CGe3Si8 (P3m1)

CGe3Si8 was derived from SnGe3Si8 (P3m1; itself made from Si by substitution) by replacing Sn by C.

Our DFT code relaxed the cell in r2SCAN, with our DFT code's soft PAW datasets, plane waves to 500 eV, Gaussian smearing of 0.1 eV. A copy was also relaxed with PBEsol (our DFT code) and the machine-learned potential PET-OMAD-S.

Computing times, on virtual CPUs of a shared AMD EPYC server
Method | k-points | One run
r2SCAN (our DFT code) | 9×9×2 | 49 s on 1 CPU
PBEsol (our DFT code) | 9×9×2 | 29 s on 1 CPU
HSE06 (VASP) | 8×8×2 | not given
PET-OMAD-S | n/a | under 1 s on 1 CPU
One run is the wall time to compute the 12-atom cell from scratch, at fixed geometry with those k-points, plus any analysis of its bands, orbitals and charges, which differs between methods. HSE06 (VASP) takes its exact exchange from every second k-point along each axis.

The formation energy's elemental references include diamond-cubic C. The hardness isn't simulated, but is estimated as 0.151 times the shear modulus, by Teter's empirical rule. In tests on known covalent crystals, that was typically within 20% of the measured hardness, and at times 50% off. It leaves out the hardening of real samples by alloying, dopants and other defects.

Trigonal, P3m1 (No. 156), with a = 3.778 Å, c = 18.538 Å
Si 1c (2/3, 1/3, 0.0698), 1b (1/3, 2/3, 0.2887), 1a (0, 0, 0.2450), 1c (2/3, 1/3, 0.4595), 1b (1/3, 2/3, 0.4158), 1a (0, 0, 0.6351), 1b (1/3, 2/3, 0.8110), 1c (2/3, 1/3, 0.9437)
Ge 1a (0, 0, 0.1157), 1c (2/3, 1/3, 0.5887), 1a (0, 0, 0.7635)
C 1b (1/3, 2/3, 0.9136)

At 0 K, PBEsol finds no imaginary vibration at the zone centre. In r2SCAN it is unstable against its elements.

Property | r2SCAN | PBEsol | PET-OMAD-S
Formation energy (eV/atom) | 0.184 | 0.187 | 0.169
Volume per atom (Å³) | 19.09 | 18.98 | 18.88
Bulk modulus (GPa) | n/a | 92 | 90
Vickers hardness estimate (GPa) | n/a | 8.5 | 7.3

It has no band gap in r2SCAN. It has none in HSE06 either. The tight-binding model GFN1-xTB disagrees on the volume per atom, giving 20.61 Å³.